Relaxed structures: TbLaCo4

One point defect at a time was put into TbLaCo4: Co-on-Tb antisite; La-on-Tb antisite. The perfect cell has 24 atoms. Its lattice was held, and the atoms relaxed.

A neutral Co-on-Tb antisite in TbLaCo4 (F-43m), 24-atom cell, spin-polarized, relaxed in PBEsol:
{"group": "P-43m", "cell": {"a": 7.05}, "sites": [["Co", "1a", 0, 0, 0], ["Co", "4e", 0.3751, 0.3751, 0.3751], ["Co", "12i", 0.1221, 0.1221, 0.3667], ["La", "4e", 0.242, 0.242, 0.758], ["Tb", "3c", 0, 0.5, 0.5]]}

A neutral La-on-Tb antisite in TbLaCo4 (F-43m), 24-atom cell, spin-polarized, relaxed in PBEsol:
{"group": "P-43m", "cell": {"a": 7.05}, "sites": [["Co", "4e", 0.3753, 0.3753, 0.3753], ["Co", "12i", 0.1292, 0.1292, 0.3811], ["La", "1a", 0, 0, 0], ["La", "4e", 0.2492, 0.2492, 0.7508], ["Tb", "3c", 0, 0.5, 0.5]]}
